Relaxed structures: Fe3PtNi4

Biaxial strain was applied to Fe3PtNi4 in the (0001) plane. Positive strain is tensile. Indices refer to the conventional cell of the ordered crystal (R-3m). On the cubic axes of the simpler crystal in which Fe and Pt aren't told apart, (0001) is of the type {111}. The atoms and the rest of the lattice relaxed, so that the only stress is the imposed one.

Fe3PtNi4 (R-3m), +0.75% biaxial strain in the (0001) plane, spin-polarized, relaxed in PBEsol (Quantum ESPRESSO):
{"group": "R-3m", "cell": {"a": 5.082, "c": 12.372}, "sites": [["Fe", "9e", 0, 0.5, 0], ["Ni", "3a", 0, 0, 0], ["Ni", "9d", 0, 0.5, 0.5], ["Pt", "3b", 0, 0, 0.5]]}

Fe3PtNi4 (R-3m), +1.5% biaxial strain in the (0001) plane, spin-polarized, relaxed in PBEsol (Quantum ESPRESSO):
{"group": "R-3m", "cell": {"a": 5.12, "c": 12.32}, "sites": [["Fe", "9e", 0, 0.5, 0], ["Ni", "3a", 0, 0, 0], ["Ni", "9d", 0, 0.5, 0.5], ["Pt", "3b", 0, 0, 0.5]]}

Fe3PtNi4 (R-3m), +2.25% biaxial strain in the (0001) plane, spin-polarized, relaxed in PBEsol (Quantum ESPRESSO):
{"group": "R-3m", "cell": {"a": 5.158, "c": 12.267}, "sites": [["Fe", "9e", 0, 0.5, 0], ["Ni", "3a", 0, 0, 0], ["Ni", "9d", 0, 0.5, 0.5], ["Pt", "3b", 0, 0, 0.5]]}

Fe3PtNi4 (R-3m), +2.25% biaxial strain in the (0001) plane, other dimensions held, spin-polarized, relaxed in PBEsol (Quantum ESPRESSO):
{"group": "R-3m", "cell": {"a": 5.158, "c": 12.425}, "sites": [["Fe", "9e", 0, 0.5, 0], ["Ni", "3a", 0, 0, 0], ["Ni", "9d", 0, 0.5, 0.5], ["Pt", "3b", 0, 0, 0.5]]}
